Relaxed structures: In5AsSb4

In In5AsSb4, every As atom was replaced by N or P. Each began in the structure of In5AsSb4, and the atoms and the lattice relaxed within its symmetry.

In5AsSb4 (I-4), relaxed in AM05 (VASP):
{"group": "I-4", "cell": {"a": 10.198, "c": 6.455}, "sites": [["As", "2a", 0, 0, 0], ["In", "2c", 0, 0.5, 0.25], ["In", "8g", 0.0956, 0.8079, 0.7644], ["Sb", "8g", 0.1003, 0.2965, 0.5]]}

In5AsSb4 (I-4), relaxed in optPBE-vdW (VASP):
{"group": "I-4", "cell": {"a": 10.387, "c": 6.575}, "sites": [["As", "2a", 0, 0, 0], ["In", "2c", 0, 0.5, 0.25], ["In", "8g", 0.0957, 0.8077, 0.7644], ["Sb", "8g", 0.1002, 0.2965, 0.5]]}

In5AsSb4 (I-4), relaxed in r2SCAN+rVV10 (our DFT code):
{"group": "I-4", "cell": {"a": 10.166, "c": 6.433}, "sites": [["As", "2a", 0, 0, 0], ["In", "2c", 0, 0.5, 0.25], ["In", "8g", 0.0955, 0.808, 0.765], ["Sb", "8g", 0.1003, 0.2963, 0.5]]}

In5AsSb4 (I-4), relaxed in PBEsol+D3(BJ) (SIESTA):
{"group": "I-4", "cell": {"a": 10.104, "c": 6.396}, "sites": [["As", "2a", 0, 0, 0], ["In", "2c", 0, 0.5, 0.25], ["In", "8g", 0.0958, 0.8077, 0.7647], ["Sb", "8g", 0.1, 0.2963, 0.5002]]}

In5NSb4 (I-4), relaxed in PBEsol (our DFT code):
{"group": "I-4", "cell": {"a": 9.735, "c": 6.216}, "sites": [["In", "2c", 0, 0.5, 0.25], ["In", "8g", 0.0833, 0.832, 0.8042], ["N", "2a", 0, 0, 0], ["Sb", "8g", 0.1029, 0.2858, 0.5037]]}

In5NSb4 (I-4), relaxed in AM05 (VASP):
{"group": "I-4", "cell": {"a": 9.762, "c": 6.23}, "sites": [["In", "2c", 0, 0.5, 0.25], ["In", "8g", 0.0832, 0.832, 0.8035], ["N", "2a", 0, 0, 0], ["Sb", "8g", 0.1031, 0.2862, 0.5034]]}

In5NSb4 (I-4), relaxed in optPBE-vdW (VASP):
{"group": "I-4", "cell": {"a": 9.948, "c": 6.349}, "sites": [["In", "2c", 0, 0.5, 0.25], ["In", "8g", 0.0839, 0.8323, 0.8039], ["N", "2a", 0, 0, 0], ["Sb", "8g", 0.1027, 0.2863, 0.5038]]}

In5NSb4 (I-4), relaxed in r2SCAN+rVV10 (our DFT code):
{"group": "I-4", "cell": {"a": 9.752, "c": 6.212}, "sites": [["In", "2c", 0, 0.5, 0.25], ["In", "8g", 0.0834, 0.8321, 0.8039], ["N", "2a", 0, 0, 0], ["Sb", "8g", 0.1029, 0.2862, 0.5038]]}

In5NSb4 (I-4), relaxed in HSE06 (our DFT code):
{"group": "I-4", "cell": {"a": 9.778, "c": 6.231}, "sites": [["In", "2c", 0, 0.5, 0.25], ["In", "8g", 0.0831, 0.8323, 0.8032], ["N", "2a", 0, 0, 0], ["Sb", "8g", 0.1033, 0.2865, 0.5034]]}

In5NSb4 (I-4), relaxed in PBEsol+D3(BJ) (SIESTA):
{"group": "I-4", "cell": {"a": 9.685, "c": 6.179}, "sites": [["In", "2c", 0, 0.5, 0.25], ["In", "8g", 0.0842, 0.8315, 0.8041], ["N", "2a", 0, 0, 0], ["Sb", "8g", 0.1024, 0.2857, 0.5046]]}

In5PSb4 (I-4), relaxed in AM05 (VASP):
{"group": "I-4", "cell": {"a": 10.118, "c": 6.41}, "sites": [["In", "2c", 0, 0.5, 0.25], ["In", "8g", 0.0934, 0.8121, 0.7715], ["P", "2a", 0, 0, 0], ["Sb", "8g", 0.1006, 0.2947, 0.5005]]}

In5PSb4 (I-4), relaxed in optPBE-vdW (VASP):
{"group": "I-4", "cell": {"a": 10.301, "c": 6.528}, "sites": [["In", "2c", 0, 0.5, 0.25], ["In", "8g", 0.0936, 0.8121, 0.772], ["P", "2a", 0, 0, 0], ["Sb", "8g", 0.1004, 0.2946, 0.5005]]}

In5PSb4 (I-4), relaxed in r2SCAN+rVV10 (our DFT code):
{"group": "I-4", "cell": {"a": 10.094, "c": 6.392}, "sites": [["In", "2c", 0, 0.5, 0.25], ["In", "8g", 0.0935, 0.8119, 0.7718], ["P", "2a", 0, 0, 0], ["Sb", "8g", 0.1005, 0.2946, 0.5005]]}

In5PSb4 (I-4), relaxed in HSE06 (our DFT code):
{"group": "I-4", "cell": {"a": 10.132, "c": 6.416}, "sites": [["In", "2c", 0, 0.5, 0.25], ["In", "8g", 0.0935, 0.8119, 0.7711], ["P", "2a", 0, 0, 0], ["Sb", "8g", 0.1007, 0.2949, 0.5004]]}

In5PSb4 (I-4), relaxed in PBEsol+D3(BJ) (SIESTA):
{"group": "I-4", "cell": {"a": 10.026, "c": 6.353}, "sites": [["In", "2c", 0, 0.5, 0.25], ["In", "8g", 0.0937, 0.8119, 0.7721], ["P", "2a", 0, 0, 0], ["Sb", "8g", 0.1002, 0.2944, 0.5009]]}
